Relaxed structures: Au2BrI

In Au2BrI, one Br atom in 8 was replaced by Se or Te. All runs used one cell of 32 atoms, in which the atoms and the lattice relaxed.

Au2BrI (Amm2), relaxed in PBE+D3(BJ):
{"group": "Amm2", "cell": {"a": 3.82, "b": 6.984, "c": 8.367}, "sites": [["Au", "2a", 0, 0, 0.6044], ["Au", "2b", 0.5, 0, 0.3873], ["Br", "2a", 0, 0, 0.1796], ["I", "2b", 0.5, 0, 0.8287]]}

Se substituting for Br in Au2BrI (Amm2), 1 in 8, relaxed in PBE+D3(BJ):
{"group": "Fmm2", "cell": {"a": 13.854, "b": 15.49, "c": 16.426}, "sites": [["Au", "4a", 0, 0, 0.3009], ["Au", "4a", 0, 0, 0.7896], ["Au", "8b", 0.25, 0.25, 0.0584], ["Au", "8c", 0, 0.1216, 0.1887], ["Au", "8c", 0, 0.1268, 0.6834], ["Au", "8c", 0, 0.2465, 0.2966], ["Au", "8d", 0.2371, 0, 0.559], ["Au", "16e", 0.2453, 0.1249, 0.4491], ["Br", "4a", 0, 0, 0.0809], ["Br", "8b", 0.25, 0.25, 0.3455], ["Br", "8c", 0, 0.2465, 0.0843], ["Br", "8d", 0.2483, 0, 0.3451], ["I", "8c", 0, 0.1235, 0.4158], ["I", "8c", 0, 0.1243, 0.9023], ["I", "16e", 0.2489, 0.1254, 0.1709], ["Se", "4a", 0, 0, 0.5904]]}

Te substituting for Br in Au2BrI (Amm2), 1 in 8, relaxed in PBE+D3(BJ):
{"group": "Fmm2", "cell": {"a": 13.793, "b": 15.597, "c": 16.477}, "sites": [["Au", "4a", 0, 0, 0.297], ["Au", "4a", 0, 0, 0.7793], ["Au", "8b", 0.25, 0.25, 0.0646], ["Au", "8c", 0, 0.1195, 0.1841], ["Au", "8c", 0, 0.1319, 0.6777], ["Au", "8c", 0, 0.2442, 0.2913], ["Au", "8d", 0.231, 0, 0.5652], ["Au", "16e", 0.2437, 0.1251, 0.4558], ["Br", "4a", 0, 0, 0.0747], ["Br", "8b", 0.25, 0.25, 0.3532], ["Br", "8c", 0, 0.2424, 0.0784], ["Br", "8d", 0.248, 0, 0.3525], ["I", "8c", 0, 0.1234, 0.8927], ["I", "8c", 0, 0.1242, 0.4105], ["I", "16e", 0.2486, 0.1257, 0.1769], ["Te", "4a", 0, 0, 0.5778]]}
